Monoclinic Ti2ZrWSi4 from first principles

Ti2ZrWSi4 was built from Ti2ZrMoSi4 (Pm; itself made from TiSi by substitution) by replacing Mo by W.

PBE: plane-wave DFT (VASP), gave the structure
PET-OMat-S: machine-learned potential, relaxed for itself

Computing times, on virtual CPUs of a shared server
Method | k-points | One run
PBE (VASP) | 8×11×6 | 3.2 min on 2 CPUs
r2SCAN+rVV10 (VASP) | 8×11×6 | 4.1 min on 4 CPUs
PET-OMat-S | n/a | under 1 s on 1 CPU
One run is the wall time to compute the 8-atom cell from scratch, at fixed geometry with those k-points, plus any analysis of its bands, orbitals and charges, which differs between methods.

The density of states is a broadened average over interpolated bands, and can be 20% or more from the value at the Fermi level itself.

The crystal is monoclinic (Pm). Its primitive cell in fractional coordinates:
a, b, c = 5.046, 3.719, 6.544 Å; α, β, γ = 90°, 88.61°, 90°
Si 0.8592 0.5 0.539
Si 0.138 0 0.4444
Si 0.3554 0 0.968
Si 0.6467 0.5 0.0488
Ti 0.6287 0 0.3231
Ti 0.1289 0.5 0.175
Zr 0.3686 0.5 0.6768
W 0.8745 0 0.825

Formation energy (eV/atom): PBE gives −0.580, PET-OMat-S gives −0.595
Volume per atom (Å³): PBE gives 15.35, PET-OMat-S gives 15.32
Bulk modulus (GPa): PET-OMat-S gives 160
Density of states at E_F (states/eV per atom): PBE gives 0.54

It has no band gap in PBE, and the states at the Fermi level are mainly Ti d and W d.

At 0 K, PET-OMat-S finds a vibration that is very soft or unstable.